Relaxed structures: BaRh2P2

In BaRh2P2, every Ba atom was replaced by Ca or Sr. Each began in the structure of BaRh2P2, and the atoms and the lattice relaxed within its symmetry.

BaRh2P2 (I4/mmm), relaxed in PBEsol (VASP):
{"group": "I4/mmm", "cell": {"a": 3.905, "c": 12.561}, "sites": [["Ba", "2a", 0, 0, 0], ["P", "4e", 0, 0, 0.3522], ["Rh", "4d", 0, 0.5, 0.25]]}

BaRh2P2 (I4/mmm), relaxed in LDA (Quantum ESPRESSO):
{"group": "I4/mmm", "cell": {"a": 3.885, "c": 12.481}, "sites": [["Ba", "2a", 0, 0, 0], ["P", "4e", 0, 0, 0.3521], ["Rh", "4d", 0, 0.5, 0.25]]}

SrRh2P2 (I4/mmm), relaxed in PBEsol (VASP):
{"group": "I4/mmm", "cell": {"a": 3.909, "c": 11.681}, "sites": [["P", "4e", 0, 0, 0.3603], ["Rh", "4d", 0, 0.5, 0.25], ["Sr", "2a", 0, 0, 0]]}

SrRh2P2 (I4/mmm), relaxed in LDA (Quantum ESPRESSO):
{"group": "I4/mmm", "cell": {"a": 3.886, "c": 11.52}, "sites": [["P", "4e", 0, 0, 0.3613], ["Rh", "4d", 0, 0.5, 0.25], ["Sr", "2a", 0, 0, 0]]}

SrRh2P2 (I4/mmm), held on the lattice of BaRh2P2, relaxed in PBEsol (VASP):
{"group": "I4/mmm", "cell": {"a": 3.905, "c": 12.561}, "sites": [["P", "4e", 0, 0, 0.3544], ["Rh", "4d", 0, 0.5, 0.25], ["Sr", "2a", 0, 0, 0]]}

SrRh2P2 (I4/mmm), held on the lattice of BaRh2P2, relaxed in LDA (Quantum ESPRESSO):
{"group": "I4/mmm", "cell": {"a": 3.885, "c": 12.479}, "sites": [["P", "4e", 0, 0, 0.3546], ["Rh", "4d", 0, 0.5, 0.25], ["Sr", "2a", 0, 0, 0]]}
